Relaxed structures: ZrSiO4

In ZrSiO4, every Zr atom was replaced by Ge, Sn or Hf. Each began in the structure of ZrSiO4, and the atoms and the lattice relaxed within its symmetry.

SnSiO4 (I41/a), relaxed in PBE (VASP):
{"group": "I4_1/a", "origin": 2, "cell": {"a": 4.71, "c": 10.967}, "sites": [["O", "16f", 0.1682, 0.0084, 0.7998], ["Si", "4a", 0, 0.25, 0.125], ["Sn", "4b", 0, 0.25, 0.625]]}

GeSiO4 (I41/a), held on the lattice of ZrSiO4, relaxed in PBE (VASP):
{"group": "I4_1/a", "origin": 2, "cell": {"a": 4.772, "c": 10.62}, "sites": [["Ge", "4b", 0, 0.25, 0.625], ["O", "16f", 0.2038, 0.0091, 0.8066], ["Si", "4a", 0, 0.25, 0.125]]}
